Relaxed structures: Pt2Si

In Pt2Si, one Si atom in 8 was replaced by Mn, Cu or Cd. All runs used one cell of 24 atoms, in which the atoms and the lattice relaxed.

Mn substituting for Si in Pt2Si (I4/mmm), 1 in 8, spin-polarized, relaxed in r2SCAN (doubtful: the cell's symmetry or starting geometry may have kept it from a lower structure):
{"group": "Fm-3m", "cell": {"a": 11.426}, "sites": [["Mn", "4a", 0, 0, 0], ["Pt", "32f", 0.124, 0.124, 0.376], ["Pt", "32f", 0.1288, 0.1288, 0.1288], ["Si", "4b", 0, 0, 0.5], ["Si", "24d", 0, 0.25, 0.25]]}

Mn substituting for Si in Pt2Si (I4/mmm), 1 in 8, spin-polarized, relaxed in PBEsol (doubtful: the cell's symmetry or starting geometry may have kept it from a lower structure):
{"group": "Fm-3m", "cell": {"a": 11.377}, "sites": [["Mn", "4a", 0, 0, 0], ["Pt", "32f", 0.1242, 0.1242, 0.3758], ["Pt", "32f", 0.1279, 0.1279, 0.1279], ["Si", "4b", 0, 0, 0.5], ["Si", "24d", 0, 0.25, 0.25]]}

Mn substituting for Si in Pt2Si (I4/mmm), 1 in 8, spin-polarized, relaxed in r2SCAN+rVV10 (doubtful: the cell's symmetry or starting geometry may have kept it from a lower structure):
{"group": "Fm-3m", "cell": {"a": 11.391}, "sites": [["Mn", "4a", 0, 0, 0], ["Pt", "32f", 0.124, 0.124, 0.376], ["Pt", "32f", 0.1286, 0.1286, 0.1286], ["Si", "4b", 0, 0, 0.5], ["Si", "24d", 0, 0.25, 0.25]]}

Cu substituting for Si in Pt2Si (I4/mmm), 1 in 8, relaxed in r2SCAN (doubtful: the cell's symmetry or starting geometry may have kept it from a lower structure):
{"group": "Fm-3m", "cell": {"a": 11.384}, "sites": [["Cu", "4a", 0, 0, 0], ["Pt", "32f", 0.1244, 0.1244, 0.3756], ["Pt", "32f", 0.1272, 0.1272, 0.1272], ["Si", "4b", 0, 0, 0.5], ["Si", "24d", 0, 0.25, 0.25]]}

Cu substituting for Si in Pt2Si (I4/mmm), 1 in 8, relaxed in PBEsol (doubtful: the cell's symmetry or starting geometry may have kept it from a lower structure):
{"group": "Fm-3m", "cell": {"a": 11.345}, "sites": [["Cu", "4a", 0, 0, 0], ["Pt", "32f", 0.1244, 0.1244, 0.3756], ["Pt", "32f", 0.127, 0.127, 0.127], ["Si", "4b", 0, 0, 0.5], ["Si", "24d", 0, 0.25, 0.25]]}

Cu substituting for Si in Pt2Si (I4/mmm), 1 in 8, relaxed in r2SCAN+rVV10 (doubtful: the cell's symmetry or starting geometry may have kept it from a lower structure):
{"group": "Fm-3m", "cell": {"a": 11.35}, "sites": [["Cu", "4a", 0, 0, 0], ["Pt", "32f", 0.1244, 0.1244, 0.3756], ["Pt", "32f", 0.1271, 0.1271, 0.1271], ["Si", "4b", 0, 0, 0.5], ["Si", "24d", 0, 0.25, 0.25]]}

Cd substituting for Si in Pt2Si (I4/mmm), 1 in 8, relaxed in r2SCAN (doubtful: the cell's symmetry or starting geometry may have kept it from a lower structure):
{"group": "I4/mmm", "cell": {"a": 8.13, "c": 11.484}, "sites": [["Cd", "2a", 0, 0, 0], ["Pt", "16n", 0, 0.2463, 0.3768], ["Pt", "16n", 0, 0.2652, 0.1325], ["Si", "2b", 0, 0, 0.5], ["Si", "4c", 0, 0.5, 0], ["Si", "8f", 0.25, 0.25, 0.25]]}

Cd substituting for Si in Pt2Si (I4/mmm), 1 in 8, relaxed in PBEsol (doubtful: the cell's symmetry or starting geometry may have kept it from a lower structure):
{"group": "I4/mmm", "cell": {"a": 8.099, "c": 11.442}, "sites": [["Cd", "2a", 0, 0, 0], ["Pt", "16n", 0, 0.2466, 0.3767], ["Pt", "16n", 0, 0.2645, 0.1322], ["Si", "2b", 0, 0, 0.5], ["Si", "4c", 0, 0.5, 0], ["Si", "8f", 0.25, 0.25, 0.25]]}

Cd substituting for Si in Pt2Si (I4/mmm), 1 in 8, relaxed in r2SCAN+rVV10 (doubtful: the cell's symmetry or starting geometry may have kept it from a lower structure):
{"group": "I4/mmm", "cell": {"a": 8.103, "c": 11.451}, "sites": [["Cd", "2a", 0, 0, 0], ["Pt", "16n", 0, 0.2464, 0.3768], ["Pt", "16n", 0, 0.2648, 0.1323], ["Si", "2b", 0, 0, 0.5], ["Si", "4c", 0, 0.5, 0], ["Si", "8f", 0.25, 0.25, 0.25]]}
